Relaxed structures: Nb3CoNi2Si3

In Nb3CoNi2Si3, every Nb atom was replaced by Mo or Hf. Each began in the structure of Nb3CoNi2Si3, and the atoms and the lattice relaxed within its symmetry.

Mo3CoNi2Si3 (P3m1), relaxed in PBEsol (VASP):
{"group": "P3m1", "cell": {"a": 3.8, "c": 10.08}, "sites": [["Co", "1a", 0, 0, 0.3345], ["Mo", "1a", 0, 0, 0.0997], ["Mo", "1b", "1/3", "2/3", 0.7554], ["Mo", "1c", "2/3", "1/3", 0.9021], ["Ni", "1b", "1/3", "2/3", 0.025], ["Ni", "1c", "2/3", "1/3", 0.6406], ["Si", "1a", 0, 0, 0.5687], ["Si", "1b", "1/3", "2/3", 0.2596], ["Si", "1c", "2/3", "1/3", 0.4143]]}

Hf3CoNi2Si3 (P3m1), relaxed in PBEsol (VASP):
{"group": "P3m1", "cell": {"a": 3.798, "c": 11.501}, "sites": [["Co", "1a", 0, 0, 0.3471], ["Hf", "1a", 0, 0, 0.1252], ["Hf", "1b", "1/3", "2/3", 0.7207], ["Hf", "1c", "2/3", "1/3", 0.9091], ["Ni", "1b", "1/3", "2/3", 0.0177], ["Ni", "1c", "2/3", "1/3", 0.6185], ["Si", "1a", 0, 0, 0.5532], ["Si", "1b", "1/3", "2/3", 0.2874], ["Si", "1c", "2/3", "1/3", 0.421]]}

Mo3CoNi2Si3 (P3m1), held on the lattice of Nb3CoNi2Si3, relaxed in r2SCAN (VASP):
{"group": "P3m1", "cell": {"a": 3.817, "c": 10.659}, "sites": [["Co", "1a", 0, 0, 0.3345], ["Mo", "1a", 0, 0, 0.1056], ["Mo", "1b", "1/3", "2/3", 0.7551], ["Mo", "1c", "2/3", "1/3", 0.8981], ["Ni", "1b", "1/3", "2/3", 0.0285], ["Ni", "1c", "2/3", "1/3", 0.6377], ["Si", "1a", 0, 0, 0.5635], ["Si", "1b", "1/3", "2/3", 0.2584], ["Si", "1c", "2/3", "1/3", 0.4186]]}

Mo3CoNi2Si3 (P3m1), held on the lattice of Nb3CoNi2Si3, relaxed in PBEsol (VASP):
{"group": "P3m1", "cell": {"a": 3.81, "c": 10.562}, "sites": [["Co", "1a", 0, 0, 0.3341], ["Mo", "1a", 0, 0, 0.1036], ["Mo", "1b", "1/3", "2/3", 0.7569], ["Mo", "1c", "2/3", "1/3", 0.899], ["Ni", "1b", "1/3", "2/3", 0.0256], ["Ni", "1c", "2/3", "1/3", 0.6399], ["Si", "1a", 0, 0, 0.5661], ["Si", "1b", "1/3", "2/3", 0.2563], ["Si", "1c", "2/3", "1/3", 0.4184]]}
